Relaxed structures: DyMn2Si2

In DyMn2Si2, every Dy atom was replaced by Sc or Lu. Each began in the structure of DyMn2Si2, and the atoms and the lattice relaxed within its symmetry.

DyMn2Si2 (I4/mmm), spin-polarized, relaxed in TM (VASP):
{"group": "I4/mmm", "cell": {"a": 3.853, "c": 10.233}, "sites": [["Dy", "2a", 0, 0, 0], ["Mn", "4d", 0, 0.5, 0.25], ["Si", "4e", 0, 0, 0.3809]]}

DyMn2Si2 (I4/mmm), spin-polarized, relaxed in HSE06 (our DFT code) (doubtful):
{"group": "I4/mmm", "cell": {"a": 4.048, "c": 10.881}, "sites": [["Dy", "2a", 0, 0, 0], ["Mn", "4d", 0, 0.5, 0.25], ["Si", "4e", 0, 0, 0.3915]]}

ScMn2Si2 (I4/mmm), spin-polarized, relaxed in LDA+U (VASP):
{"group": "I4/mmm", "cell": {"a": 3.698, "c": 10.07}, "sites": [["Mn", "4d", 0, 0.5, 0.25], ["Sc", "2a", 0, 0, 0], ["Si", "4e", 0, 0, 0.3841]]}

ScMn2Si2 (I4/mmm), spin-polarized, relaxed in TM (VASP):
{"group": "I4/mmm", "cell": {"a": 3.724, "c": 10.257}, "sites": [["Mn", "4d", 0, 0.5, 0.25], ["Sc", "2a", 0, 0, 0], ["Si", "4e", 0, 0, 0.3861]]}

LuMn2Si2 (I4/mmm), spin-polarized, relaxed in LDA+U (VASP):
{"group": "I4/mmm", "cell": {"a": 3.767, "c": 10.055}, "sites": [["Lu", "2a", 0, 0, 0], ["Mn", "4d", 0, 0.5, 0.25], ["Si", "4e", 0, 0, 0.3813]]}

LuMn2Si2 (I4/mmm), spin-polarized, relaxed in TM (VASP):
{"group": "I4/mmm", "cell": {"a": 3.789, "c": 10.246}, "sites": [["Lu", "2a", 0, 0, 0], ["Mn", "4d", 0, 0.5, 0.25], ["Si", "4e", 0, 0, 0.3837]]}

LuMn2Si2 (I4/mmm), spin-polarized, relaxed in HSE06 (our DFT code) (doubtful):
{"group": "I4/mmm", "cell": {"a": 3.999, "c": 10.86}, "sites": [["Lu", "2a", 0, 0, 0], ["Mn", "4d", 0, 0.5, 0.25], ["Si", "4e", 0, 0, 0.3929]]}

ScMn2Si2 (I4/mmm), held on the lattice of DyMn2Si2, spin-polarized, relaxed in PBEsol (our DFT code):
{"group": "I4/mmm", "cell": {"a": 3.852, "c": 10.141}, "sites": [["Mn", "4d", 0, 0.5, 0.25], ["Sc", "2a", 0, 0, 0], ["Si", "4e", 0, 0, 0.382]]}

ScMn2Si2 (I4/mmm), held on the lattice of DyMn2Si2, spin-polarized, relaxed in LDA+U (VASP):
{"group": "I4/mmm", "cell": {"a": 3.845, "c": 10.078}, "sites": [["Mn", "4d", 0, 0.5, 0.25], ["Sc", "2a", 0, 0, 0], ["Si", "4e", 0, 0, 0.3809]]}

ScMn2Si2 (I4/mmm), held on the lattice of DyMn2Si2, spin-polarized, relaxed in r2SCAN (our DFT code) (doubtful):
{"group": "I4/mmm", "cell": {"a": 3.888, "c": 10.447}, "sites": [["Mn", "4d", 0, 0.5, 0.25], ["Sc", "2a", 0, 0, 0], ["Si", "4e", 0, 0, 0.3864]]}

ScMn2Si2 (I4/mmm), held on the lattice of DyMn2Si2, spin-polarized, relaxed in TM (VASP):
{"group": "I4/mmm", "cell": {"a": 3.853, "c": 10.231}, "sites": [["Mn", "4d", 0, 0.5, 0.25], ["Sc", "2a", 0, 0, 0], ["Si", "4e", 0, 0, 0.3839]]}

ScMn2Si2 (I4/mmm), held on the lattice of DyMn2Si2, spin-polarized, relaxed in HSE06 (our DFT code) (doubtful):
{"group": "I4/mmm", "cell": {"a": 4.048, "c": 10.882}, "sites": [["Mn", "4d", 0, 0.5, 0.25], ["Sc", "2a", 0, 0, 0], ["Si", "4e", 0, 0, 0.3939]]}
